GaSc2Al3N6 (Amm2)

GaSc2Al3N6 was modelled from YSc2Al3N6 (Amm2; itself made from ScN by substitution) by replacing Y by Ga.

r2SCAN: meta-GGA DFT (VASP), gave the structure
mBJ: DFT with a model potential (VASP), at the r2SCAN geometry
PBEsol: plane-wave DFT (VASP), relaxed for itself
PET-OMAD-S+D3(BJ): machine-learned potential, relaxed for itself

Computing times, on virtual CPUs of a shared server
Method | k-points | One run
r2SCAN (VASP) | 6×6×6 | 5.1 min on 1 CPU
PBEsol (VASP) | 6×6×6 | 2.5 min on 1 CPU
mBJ (VASP) | 6×6×6 | 4.5 min on 1 CPU
PET-OMAD-S+D3(BJ) | n/a | under 1 s on 1 CPU
One run is the wall time to compute the 12-atom cell from scratch, at fixed geometry with those k-points, plus any analysis of its bands, orbitals and charges, which differs between methods.

A review of the runs doubts the harmonic-mean electron mass from mBJ (VASP), as the result may have an error that comes from the set-up or the analysis.

Orthorhombic, Amm2 (No. 38), with a = 4.303 Å, b = 4.312 Å, c = 12.471 Å
N 2b (1/2, 0, 0.6628), 2a (0, 0, 0.8419), 2b (1/2, 0, 0.0109), 2a (0, 0, 0.1666), 2b (1/2, 0, 0.3276), 2a (0, 0, 0.4893)
Al 2a (0, 0, 0.0010), 2b (1/2, 0, 0.1673), 2a (0, 0, 0.3321)
Sc 2a (0, 0, 0.6633), 2b (1/2, 0, 0.8378)
Ga 2b (1/2, 0, 0.4995)

Sc has 6 N at 2.15 to 2.23 Å; Al has 6 N at 1.95 to 2.16 Å; Ga has 6 N at 2.04 to 2.16 Å.

At 0 K, PET-OMAD-S+D3(BJ) finds no imaginary vibration in a supercell of 24 atoms.

Property | r2SCAN | mBJ | PBEsol | PET-OMAD-S+D3(BJ)
Band gap (eV) | 2.09 | 2.67 | 1.51 | n/a
Formation energy (eV/atom) | −1.401 | n/a | −1.319 | −1.440
Volume per atom (Å³) | 9.64 | n/a | 9.58 | 9.33
Bulk modulus (GPa) | n/a | n/a | n/a | 235
Harmonic-mean electron mass (m_e) | 0.444 | 0.579 | 0.401 | n/a
Harmonic-mean hole mass (m_e) | 0.47 | 0.51 | 0.46 | n/a

In r2SCAN the gap is indirect; the valence edge is mainly N p; the conduction edge is mainly Sc d.